Computed properties of NiAuIn2 (P-3m1)

The starting structure is a calculated one, made by putting other elements into a structure from the Materials Project or the Crystallography Open Database and relaxing it with the learned potential PET-OMat.

How was it computed?
Our DFT code relaxed the cell in r2SCAN, with our DFT code's soft PAW datasets, plane waves to 500 eV, Gaussian smearing of 0.1 eV. That geometry also served for the hybrid HSE06 (our DFT code). A copy was also relaxed with PBEsol (our DFT code) and the machine-learned potential PET-OMat-S.

Computing times, on virtual CPUs of a shared AMD EPYC server
Method | k-points | One run
r2SCAN (our DFT code) | 11×11×7 | 32 s on 1 CPU
r2SCAN (VASP) | 11×11×7 | not given
PBEsol (our DFT code) | 11×11×7 | 21 s on 1 CPU
r2SCAN (our DFT code, second run) | 11×11×7 | 17 s on 1 CPU
HSE06 (our DFT code) | 10×10×7 | 42 s on 6 CPUs
PET-OMat-S | n/a | under 1 s on 1 CPU
PBEsol+DMFT (w2dynamics) | 10×10×6 | not given
One run is the wall time to compute the 4-atom cell from scratch, at fixed geometry with those k-points, plus any analysis of its bands, orbitals and charges, which differs between methods. DMFT's k-points and times are for primitive cells, which can have fewer atoms, and one run covers its bands and all the iterations of its loop.

The properties listed below are for a state with no moment on Ni. HSE06 tends to make a metal's bands too wide and its moments too large, so a GGA is often nearer to measurement. The density of states is a broadened average over interpolated bands, and can be 20% or more from the value at the Fermi level itself.

What does the calculation predict?
Property | Method and value
Formation energy (eV/atom) | r2SCAN gives −0.219, PBEsol gives −0.184, PET-OMat-S gives −0.181
Volume per atom (Å³) | r2SCAN gives 19.67, PBEsol gives 19.31, PET-OMat-S gives 20.43
Bulk modulus (GPa) | PBEsol gives 102, PET-OMat-S gives 77
Density of states at E_F (states/eV per atom) | r2SCAN gives 0.40, HSE06 gives 0.33, PBEsol gives 0.42
Shear modulus (GPa) | PBEsol gives 28, PET-OMat-S gives 25
Debye temperature from elasticity (K) | PBEsol gives 205, PET-OMat-S gives 194

It has no band gap in r2SCAN, and the states at the Fermi level are mainly In p and Ni d. It has none in HSE06 either. Dynamical mean-field theory (PBEsol+DMFT in w2dynamics; U = 8.5 eV and J = 0.93 eV on Ni d) describes the paramagnet at 600 K. Such results depend on U and J. The paramagnet is a Fermi liquid. It has a mass enhancement of 1.1 and no large unscreened d moment.

What is known of its stability?
At 0 K, PBEsol finds no imaginary vibration at the zone centre.

Where are the atoms?
The crystal is trigonal (P-3m1). Its primitive cell in extended XYZ format, in Å:
4
Lattice="4.1778 0 0 -2.0889 3.6181 0 0 0 5.2049" pbc="T T T"
Ni 0 0 0
In 0 2.412 1.09
In 2.089 1.206 4.114
Au 0 0 2.602